Crystal record: HfZrTiVTe8 (Cm)

HfZrTiVTe8 was built from Zr2TiVTe8 (C2/m; itself made from ZrTe2 by substitution) by replacing 50% of the Zr by Hf in an ordered pattern.

Method
Structure relaxed by r2SCAN+D3(BJ) in the program VASP. Also run on that structure: v2-sregTM (VASP). Relaxed separately: rev-vdW-DF2 (VASP).

Computing times, on virtual CPUs of a shared Intel Xeon server
Method | k-points | One run
r2SCAN+D3(BJ) (VASP) | 8×5×8 | not given
rev-vdW-DF2 (VASP) | 8×5×8 | not given
r2SCAN+rVV10 (VASP) | 8×5×8 | not given
v2-sregTM (VASP) | 8×5×8 | not given
HSE06+D3(BJ) (VASP) | 4×3×4 | not given
PBEsol+DMFT (w2dynamics) | 10×6×10 | 24 min on 16 CPUs
One run is the wall time to compute the 12-atom cell from scratch, at fixed geometry with those k-points, plus any analysis of its bands, orbitals and charges, which differs between methods. DMFT's k-points and times are for primitive cells, which can have fewer atoms, and one run covers its bands and all the iterations of its loop.

r2SCAN+D3(BJ) tends to overstate a metal's moments. v2-sregTM is a simplified and regularised form of Tao and Mo's meta-GGA. The density of states is a broadened average over interpolated bands, and can be 20% or more from the value at the Fermi level itself. The spins were started parallel, and another order may lie lower.

Structure
data_HfZrTiVTe8
_symmetry_space_group_name_H-M 'Cm'
_symmetry_Int_Tables_number 8
_cell_length_a 27.128
_cell_length_b 3.853
_cell_length_c 6.728
_cell_angle_alpha 90
_cell_angle_beta 104.35
_cell_angle_gamma 90
loop_
_atom_site_label
_atom_site_fract_x
_atom_site_fract_y
_atom_site_fract_z
Ti1 0 0 0.0008
V1 0.5 0 0.499
Hf1 0.2498 0 0.2498
Zr1 0.7502 0 0.7503
Te1 0.3189 0 0.6483
Te2 0.9384 0 0.6026
Te3 0.8183 0 0.1537
Te4 0.4374 0 0.1042
Te5 0.5623 0 0.895
Te6 0.1813 0 0.8512
Te7 0.0618 0 0.3977
Te8 0.6816 0 0.3472

Properties
Method | Formation energy (eV/atom) | Spin moment per atom (μB) | Volume per atom (Å³) | Density of states within 0.4 eV of E_F (states/eV per atom)
r2SCAN+D3(BJ) | −0.812 | 0.13 | 28.39 | 0.38
rev-vdW-DF2 | −0.668 | 0.11 | 27.64 | 0.51
v2-sregTM | n/a | 0.12 | n/a | 0.44

It has no band gap in r2SCAN+D3(BJ), and the states at the Fermi level are mainly V d and Te p. Dynamical mean-field theory (PBEsol+DMFT in w2dynamics; U = 3.7 eV and J = 0.57 eV on Ti d; U = 4.9 eV and J = 0.64 eV on V d; a static U of 2 eV on Te p) describes the paramagnet at 600 K. Such results depend on U and J, and some true Mott insulators stay metals. The paramagnet is a metal whose quasiparticles are damped, so its mass enhancement is rough. It has a mass enhancement of 2.7 and unscreened d moments of up to 1.9 μB.